Relaxed structures: InAlO3

The outermost plane of O on both faces of a (100) film of InAlO3 was replaced by S or Se. The film has 40 atoms in its cell. They relaxed, at the in-plane lattice that an earlier step gave it.

A (100) film of InAlO3, about 10 Å thick (on the ordered crystal's own axes), relaxed in PBEsol:
40
Lattice="7.4021 0 0 0 5.0618 0 0 0 22.9721" pbc="T T F"
O 3.835 3.436 6.649
O 7.268 3.436 6.649
O 5.552 0.48 7.243
In 1.851 2.671 7.385
In 5.552 2.54 7.52
O 1.851 4.739 7.693
Al 3.824 4.955 7.684
Al 7.279 4.955 7.684
O 0.388 1.528 8.517
O 3.313 1.528 8.517
O 4.119 4.106 9.241
O 6.984 4.106 9.241
In 1.851 0.116 9.86
O 5.552 1.965 9.893
Al 3.758 2.521 10.14
Al 7.345 2.521 10.14
O 1.851 3.081 10.306
In 5.552 4.997 10.553
O 0.427 1 11.194
O 3.274 1 11.194
O 4.128 3.531 11.778
O 6.975 3.531 11.778
In 1.851 2.466 12.419
O 5.552 0.55 12.666
Al 0.057 5.052 12.833
Al 3.644 5.052 12.833
In 5.552 2.647 13.112
O 1.851 4.496 13.079
O 0.418 1.575 13.731
O 3.283 1.575 13.731
O 4.089 4.059 14.455
O 7.014 4.059 14.455
O 5.552 2.209 15.279
Al 0.123 2.424 15.288
Al 3.578 2.424 15.288
In 1.851 0.009 15.452
In 5.552 0.141 15.587
O 1.851 3.011 15.73
O 0.134 0.905 16.324
O 3.567 0.905 16.324

A (100) film of InAlO3, about 10 Å thick (on the ordered crystal's own axes), with S for the outermost O, relaxed in PBEsol:
40
Lattice="7.4021 0 0 0 5.0618 0 0 0 22.6753" pbc="T T F"
S 3.839 3.447 5.837
S 7.264 3.447 5.837
In 1.851 2.619 7.075
O 5.552 0.497 7.226
In 5.552 2.558 7.48
Al 3.799 5.051 7.566
Al 7.304 5.051 7.566
O 1.851 4.678 7.706
O 0.39 1.583 8.368
O 3.311 1.583 8.368
O 4.131 4.066 9.042
O 6.973 4.066 9.042
In 1.851 0.069 9.783
O 5.552 1.966 9.776
Al 3.732 2.507 9.993
Al 7.371 2.507 9.993
O 1.851 3.05 10.225
In 5.552 4.981 10.362
O 0.414 0.977 11.054
O 3.287 0.977 11.054
O 4.115 3.508 11.622
O 6.988 3.508 11.622
In 1.851 2.45 12.313
O 5.552 0.519 12.451
Al 0.031 5.038 12.682
Al 3.67 5.038 12.682
In 5.552 2.6 12.892
O 1.851 4.497 12.899
O 0.43 1.535 13.634
O 3.272 1.535 13.634
O 4.091 4.114 14.307
O 7.013 4.114 14.307
O 5.552 2.147 14.969
Al 0.098 2.52 15.109
Al 3.603 2.52 15.109
In 1.851 0.027 15.196
O 1.851 3.028 15.449
In 5.552 0.089 15.6
S 0.138 0.916 16.839
S 3.563 0.916 16.839

A (100) film of InAlO3, about 10 Å thick (on the ordered crystal's own axes), with Se for the outermost O, relaxed in PBEsol:
40
Lattice="7.4021 0 0 0 5.0618 0 0 0 22.6753" pbc="T T F"
Se 3.841 3.446 5.664
Se 7.263 3.446 5.664
In 1.851 2.596 7.058
O 5.552 0.501 7.248
In 5.552 2.567 7.49
Al 3.795 0.004 7.568
Al 7.309 0.004 7.568
O 1.851 4.662 7.717
O 0.393 1.588 8.373
O 3.308 1.588 8.373
O 4.13 4.063 9.033
O 6.973 4.063 9.033
In 1.851 0.064 9.79
O 5.552 1.969 9.781
Al 3.729 2.507 9.995
Al 7.374 2.507 9.995
O 1.851 3.047 10.234
In 5.552 4.982 10.354
O 0.413 0.977 11.055
O 3.288 0.977 11.055
O 4.114 3.508 11.62
O 6.989 3.508 11.62
In 1.851 2.451 12.321
O 5.552 0.516 12.441
Al 0.028 5.038 12.68
Al 3.673 5.038 12.68
In 5.552 2.595 12.885
O 1.851 4.5 12.894
O 0.429 1.532 13.642
O 3.272 1.532 13.642
O 4.094 4.119 14.303
O 7.009 4.119 14.303
O 5.552 2.131 14.958
Al 0.093 2.535 15.108
Al 3.608 2.535 15.108
In 1.851 0.036 15.185
O 1.851 3.032 15.427
In 5.552 0.065 15.617
Se 0.14 0.915 17.011
Se 3.561 0.915 17.011
